Crystal record: Mg2Sn2HgTe5 (Cm)

This crystal was modelled from Cd2Sn2HgSe5 (C2/m; itself made from CdSe by substitution) by replacing Se by Te, then rearranging the Sn and Hg atoms into a pattern of space group Cm, then replacing Cd by Mg.

Method
We optimised the atoms and lattice with plane-wave PBEsol, keeping the symmetry. We then ran the hybrid HSE06 on the result. For comparison we relaxed it with the machine-learned potential PET-OMAD-S and r2SCAN.

Computing times, on virtual CPUs of a shared AMD EPYC server
Method | k-points | One run
PBEsol | 6×5×5 | 4.1 min on 1 CPU
r2SCAN | 6×5×5 | 3.1 min on 2 CPUs
HSE06 | 6×5×5 | 6.2 min on 8 CPUs
PET-OMAD-S | n/a | under 1 s on 1 CPU
One run is the wall time to compute the 10-atom cell from scratch, at fixed geometry with those k-points, plus any analysis of its bands, orbitals and charges, which differs between methods.

HSE06 tends to make a metal's bands too wide and its moments too large, so a GGA is often nearer to measurement. The density of states is a broadened average over interpolated bands, and can be 20% or more from the value at the Fermi level itself.

Properties
Formation energy (eV/atom): PBEsol gives −0.440, PET-OMAD-S gives −0.447, r2SCAN gives −0.488
Volume per atom (Å³): PBEsol gives 28.22, PET-OMAD-S gives 28.08, r2SCAN gives 29.29
Bulk modulus (GPa): PET-OMAD-S gives 47
Density of states at E_F (states/eV per atom): PBEsol gives 0.26, HSE06 gives 0.19, r2SCAN gives 0.27

It has no band gap in PBEsol. It has none in HSE06 either.

Stability
At 0 K, PET-OMAD-S finds no imaginary vibration in a supercell of 80 atoms.

Structure
The crystal is monoclinic (Cm). Its primitive cell in POSCAR format:
Mg2Sn2HgTe5
1.0
0 6.0653 0
-6.8092 3.0327 0.0171
-0.0179 3.0327 6.8335
Te Mg Sn Hg
5 2 2 1
Direct
0.9983 0.9983 0.0052
0.1862 0.2175 0.4102
0.3897 0.4097 0.811
0.6113 0.5908 0.1866
0.8097 0.782 0.5985
0.8994 0.3945 0.8068
0.1001 0.6025 0.1973
0.7002 0.1987 0.4009
0.499 0.005 0.997
0.3062 0.8011 0.5866